Trigonal MgBe4SSe4 from first principles

This crystal was derived from HgZn4SSe4 (R3m; itself made from Zn5SSe4 by substitution) by replacing Zn by Be, then replacing Hg by Mg.

How was it computed?
The geometry is from HSE06 (VASP, 450 eV cutoff) under symmetry constraints. Values from r2SCAN (VASP), the machine-learned potential PET-OMat-S and TPSS (VASP) follow a separate relaxation.

Computing times, on virtual CPUs of a shared AMD EPYC server
Method | k-points | One run
HSE06 (VASP) | 4×4×4 | 5.3 min on 8 CPUs
r2SCAN (VASP) | 7×7×7 | 4.8 min on 1 CPU
rMGGAC (VASP) | 7×7×7 | 2.5 min on 2 CPUs
TPSS (VASP) | 7×7×7 | 3.4 min on 2 CPUs
DD-r2SCANH (VASP) | 4×4×4 | 2.3 min on 16 CPUs
PET-OMat-S | n/a | under 1 s on 1 CPU
One run is the wall time to compute the 10-atom cell from scratch, at fixed geometry with those k-points, plus any analysis of its bands, orbitals and charges, which differs between methods. One run of DD-r2SCANH (VASP) leaves out the run for its permittivity. Semilocal runs correct the energies, forces and stresses of HSE06 (VASP) for a coarse k-mesh, and a single run's time leaves them out.

The formation energy's elemental references include the S8 molecule. The HSE06 k-mesh is coarse, which can put its gap about 0.05 eV off.

Where are the atoms?
Trigonal, R3m (No. 160, hexagonal axes), with a = 3.689 Å, c = 46.041 Å
S 3a (0, 0, 0.0495)
Be 3a (0, 0, 0.0042), 3a (0, 0, 0.3965), 3a (0, 0, 0.7939), 3a (0, 0, 0.6065)
Se 3a (0, 0, 0.4448), 3a (0, 0, 0.8419), 3a (0, 0, 0.2570), 3a (0, 0, 0.6546)
Mg 3a (0, 0, 0.2012)

Mg has 4 Se at 2.44 to 2.57 Å.

What is known of its stability?
At 0 K, PET-OMat-S finds no imaginary vibration in a supercell of 40 atoms.

What does the calculation predict?
Band gap (eV): HSE06 gives 2.96, r2SCAN gives 2.61, TPSS gives 2.17
Formation energy (eV/atom): HSE06 gives −1.000, r2SCAN gives −1.021, PET-OMat-S gives −0.870, TPSS gives −0.920
Volume per atom (Å³): HSE06 gives 18.08, r2SCAN gives 18.28, PET-OMat-S gives 18.46, TPSS gives 18.46
Bulk modulus (GPa): PET-OMat-S gives 67
Harmonic-mean electron mass (m_e): r2SCAN gives 0.377
Harmonic-mean hole mass (m_e): r2SCAN gives 0.63

In HSE06 the gap is indirect; the valence edge is mainly Se p; the conduction edge is mainly Be p and Se d.